Relaxed structures: CoPtNi

Films of CoPtNi with (100) faces were cut to different thicknesses. Each has the bulk's composition, and bare surfaces. The in-plane lattice was held at the bulk's, and all atoms relaxed.

The (100) surface of CoPtNi (P4/nmm), 3.9 Å film, spin-polarized, relaxed in PBEsol (VASP):
9
Lattice="2.6294 0 0 0 10.4952 0 0 0 15.6312" pbc="T T F"
Pt 0 7.89 6.385
Co 0 0.674 6.696
Ni 0 4.544 6.688
Pt 1.315 2.596 7.816
Ni 1.315 6.244 7.816
Co 1.315 9.533 7.816
Co 0 0.674 8.935
Ni 0 4.544 8.943
Pt 0 7.89 9.247

The (100) surface of CoPtNi (P4/nmm), 5.3 Å film, spin-polarized, relaxed in PBEsol (VASP):
12
Lattice="2.6294 0 0 0 10.4952 0 0 0 16.9468" pbc="T T F"
Pt 0 8.662 6.041
Co 0 0.605 6.635
Pt 1.315 2.643 7.408
Ni 1.315 6.982 7.432
Ni 0 4.887 7.529
Co 1.315 9.569 8.009
Co 0 0.926 8.938
Ni 1.315 5.608 9.418
Ni 0 3.513 9.515
Pt 0 7.852 9.539
Co 1.315 9.89 10.312
Pt 1.315 1.833 10.906

The (100) surface of CoPtNi (P4/nmm), 6.6 Å film, spin-polarized, relaxed in PBEsol (VASP):
15
Lattice="2.6294 0 0 0 10.4952 0 0 0 18.2624" pbc="T T F"
Pt 0 7.953 6.529
Co 0 0.676 6.701
Ni 0 4.48 6.695
Pt 1.315 2.588 7.66
Ni 1.315 6.084 7.791
Co 1.315 9.701 7.9
Co 0 0.857 9.131
Ni 0 4.424 9.131
Pt 0 7.831 9.131
Co 1.315 9.701 10.362
Ni 1.315 6.084 10.472
Pt 1.315 2.588 10.603
Co 0 0.676 11.562
Ni 0 4.48 11.568
Pt 0 7.953 11.733
